CdSiBi2 (P3m1)

The starting structure is that of GaN (P6_3mc), with Ga replaced by equal parts of Cd and Si and N replaced by Bi in one ordered arrangement.

Method
LDA: plane-wave DFT (VASP), gave the structure
PET-MAD-S 1.6: machine-learned potential, relaxed for itself

Computing times, on virtual CPUs of a shared server
Method | k-points | One run
LDA (VASP) | 9×9×5 | 46 s on 1 CPU
r2SCAN (VASP) | 9×9×5 | 2.2 min on 2 CPUs
PET-MAD-S 1.6 | n/a | under 1 s on 1 CPU
One run is the wall time to compute the 4-atom cell from scratch, at fixed geometry with those k-points, plus any analysis of its bands, orbitals and charges, which differs between methods.

A machine-learned potential finds that this structure, once disturbed, distorts and gains at least 40 meV per atom. The density of states is a broadened average over interpolated bands, and can be 20% or more from the value at the Fermi level itself. The Fermi velocity is from interpolated bands, which at times puts it 10 to 20% too low.

Structure
data_CdSiBi2
_symmetry_space_group_name_H-M 'P3m1'
_symmetry_Int_Tables_number 156
_cell_length_a 4.497
_cell_length_b 4.497
_cell_length_c 7.46
_cell_angle_alpha 90
_cell_angle_beta 90
_cell_angle_gamma 120
loop_
_atom_site_label
_atom_site_fract_x
_atom_site_fract_y
_atom_site_fract_z
Si1 0 0 0.0129
Cd1 0.3333 0.6667 0.493
Bi1 0.3333 0.6667 0.8785
Bi2 0 0 0.3656

Properties
Property | LDA | PET-MAD-S 1.6
Formation energy (eV/atom) | 0.354 | 0.272
Volume per atom (Å³) | 32.67 | 34.59
Bulk modulus (GPa) | n/a | 38
Density of states at E_F (states/eV per atom) | 0.45 | n/a
Highest phonon at Γ (cm⁻¹) | n/a | 313
Mean Fermi velocity (10⁵ m/s) | 4.3 | n/a

It has no band gap in LDA. With 12×12×6 k-points in place of 9×9×5, LDA gives a density of states at E_F of 0.49 states/eV per atom.

Stability
At 0 K, local-orbital LDA in the program CP2K finds no imaginary vibration at the zone centre, though PET-MAD-S 1.6 finds it unstable, with imaginary vibration in a supercell of 32 atoms (down to 25i cm⁻¹). In LDA it is unstable against its elements.